Orthorhombic Ti2FeCo2 from first principles

Ti2FeCo2 was modelled from Zr2FeCo2 (Immm) by replacing Zr by Ti.

VASP relaxed the cell in PBEsol, with PBE PAW potentials (Ti_sv, Fe, Co), a 450 eV cutoff, Gaussian smearing of 0.1 eV. A copy was also relaxed with the machine-learned potential SevenNet-l3i5.

Computing times, on virtual CPUs of a shared Intel Xeon server
Method | k-points | One run
PBEsol (VASP) | 13×13×13 | not given
r2SCAN (VASP) | 13×13×13 | not given
SevenNet-l3i5 | n/a | under 1 s on 1 CPU
PBEsol+DMFT (w2dynamics) | 10×10×10 | 14 min on 8 CPUs
One run is the wall time to compute the 5-atom cell from scratch, at fixed geometry with those k-points, plus any analysis of its bands, orbitals and charges, which differs between methods. DMFT's k-points and times are for primitive cells, which can have fewer atoms, and one run covers its bands and all the iterations of its loop.

The density of states is a broadened average over interpolated bands, and can be 20% or more from the value at the Fermi level itself. Bulk Ti2FeCo2 was computed with parallel spins. At its relaxed geometry under PBEsol, one antiparallel start ends about 30 meV per magnetic atom higher, and no other order was tried.

Formation energy (eV/atom): PBEsol gives −0.229, SevenNet-l3i5 gives −0.260
Spin moment per atom (μB): PBEsol gives 0.27
Volume per atom (Å³): PBEsol gives 12.74, SevenNet-l3i5 gives 13.59
Bulk modulus (GPa): SevenNet-l3i5 gives 133
Density of states at E_F (states/eV per atom): PBEsol gives 1.23

It has no band gap in PBEsol, and the states at the Fermi level are mainly Co d, Ti d and Fe d. Dynamical mean-field theory (PBEsol+DMFT in w2dynamics; U = 7.3 eV and J = 0.88 eV on Co d; U = 6.6 eV and J = 0.82 eV on Fe d; U = 3.7 eV and J = 0.57 eV on Ti d) describes the paramagnet at 600 K. Such results depend on U and J. The paramagnet is a metal whose quasiparticles are damped, so its mass enhancement is rough. It has a mass enhancement of 1.9 and unscreened d moments of up to 1.1 μB.

At 0 K, SevenNet-l3i5 finds it unstable, with imaginary vibration at the zone centre (down to 27i cm⁻¹).

The crystal is orthorhombic (Immm). Its primitive cell in fractional coordinates:
a, b, c = 4.644, 4.644, 4.644 Å; α, β, γ = 130.7°, 119.44°, 81.74°
Fe 0 0.5 0.5
Co 0.2633 0 0.2633
Co 0.7367 0 0.7367
Ti 0.2972 0.2972 0
Ti 0.7028 0.7028 0